Computed properties of Ru3Co5 (Cmmm)

Ru3Co5 was built from Fe3Ni5 (Cmmm) by replacing Fe by Ru, then replacing Ni by Co.

How was it computed?
VASP relaxed the cell in r2SCAN, with PBE PAW potentials (Co, Ru_pv), a 450 eV cutoff, Gaussian smearing of 0.1 eV. That geometry also served for mBEEF (VASP). A copy was also relaxed with PBEsol (VASP) and the machine-learned potential PET-OMat-S.

Computing times, on virtual CPUs of a shared Intel Xeon server
Method | k-points | One run
r2SCAN (VASP) | 8×8×11 | 5.5 min on 16 CPUs
PBEsol (VASP) | 8×8×11 | 2.6 min on 12 CPUs
mBEEF (VASP) | 8×8×11 | 12 min on 8 CPUs
PET-OMat-S | n/a | under 1 s on 1 CPU
One run is the wall time to compute the 8-atom cell from scratch, at fixed geometry with those k-points, plus any analysis of its bands, orbitals and charges, which differs between methods.

r2SCAN tends to overstate a metal's moments. mBEEF is a meta-GGA that was fitted to molecules, solids and adsorption together. The density of states is a broadened average over interpolated bands, and can be 20% or more from the value at the Fermi level itself. The spins were started parallel, and another order may lie lower.

Where are the atoms?
The crystal is orthorhombic, Cmmm (No. 65), with a = 7.265 Å, b = 7.335 Å, c = 3.664 Å. Its sites are Ru 2a (0, 0, 0), 4j (0, 0.254, 1/2); Co 2b (0, 1/2, 0), 4e (1/4, 1/4, 0), 4h (0.255, 0, 1/2).

What is known of its stability?
At 0 K, PET-OMat-S finds no imaginary vibration in a supercell of 64 atoms. In r2SCAN it is unstable against its elements.

What does the calculation predict?
Property | r2SCAN | PBEsol | PET-OMat-S | mBEEF
Formation energy (eV/atom) | 0.189 | 0.151 | 0.166 | n/a
Spin moment per atom (μB) | 1.52 | 0.48 | n/a | 1.36
Volume per atom (Å³) | 12.20 | 11.33 | 11.80 | n/a
Bulk modulus (GPa) | n/a | n/a | 168 | n/a
Density of states at E_F (states/eV per atom) | 1.07 | 1.49 | n/a | 1.01

It has no band gap in r2SCAN, and the states at the Fermi level are mainly Co d and Ru d.